Computed properties of RuPtNi2Si2Ge2 (Pm)

This crystal was built from RuPtNi2Ge4 (Pm; itself made from NiGe by substitution) by making a 1 + 1 superlattice of Ge and Si (010) planes (on the ordered crystal's own axes).

Method
We optimised the atoms and lattice with plane-wave PBEsol in our DFT code, keeping the symmetry. For comparison we relaxed it with the machine-learned potential MACE-MPA-0.

Computing times, on virtual CPUs of a shared Intel Xeon (Granite Rapids) server
Method | k-points | One run
PBEsol (our DFT code) | 11×8×7 | 2.8 min on 2 CPUs
r2SCAN (VASP) | 11×8×7 | not given
MACE-MPA-0 | n/a | under 1 s on 1 CPU
One run is the wall time to compute the 8-atom cell from scratch, at fixed geometry with those k-points, plus any analysis of its bands, orbitals and charges, which differs between methods.

The density of states is a broadened average over interpolated bands, and can be 20% or more from the value at the Fermi level itself. The properties listed below are for a state with no moment on Ni. A review of the runs doubts the density of states, as the average over energy may be far from the value at the Fermi level itself, and can even change the other way.

Properties
Property | PBEsol | MACE-MPA-0
Formation energy (eV/atom) | −0.490 | −0.435
Volume per atom (Å³) | 13.77 | 14.21
Bulk modulus (GPa) | n/a | 162
Density of states within 0.4 eV of E_F (states/eV per atom) | 0.35 | n/a

It has no band gap in PBEsol.

Stability
At 0 K, MACE-MPA-0 finds no imaginary vibration in a supercell of 16 atoms.

Structure
data_RuPtNi2Si2Ge2
_symmetry_space_group_name_H-M 'Pm'
_symmetry_Int_Tables_number 6
_cell_length_a 5.366
_cell_length_b 3.43
_cell_length_c 5.984
_cell_angle_alpha 90
_cell_angle_beta 90.45
_cell_angle_gamma 90
loop_
_atom_site_label
_atom_site_fract_x
_atom_site_fract_y
_atom_site_fract_z
Ni1 0.4957 0 0.6913
Ni2 0.0032 0.5 0.1975
Si1 0.304 0 0.0784
Ge1 0.6843 0.5 0.9098
Si2 0.8276 0 0.4251
Ge2 0.1829 0.5 0.5828
Ru1 0.994 0 0.8111
Pt1 0.5082 0.5 0.304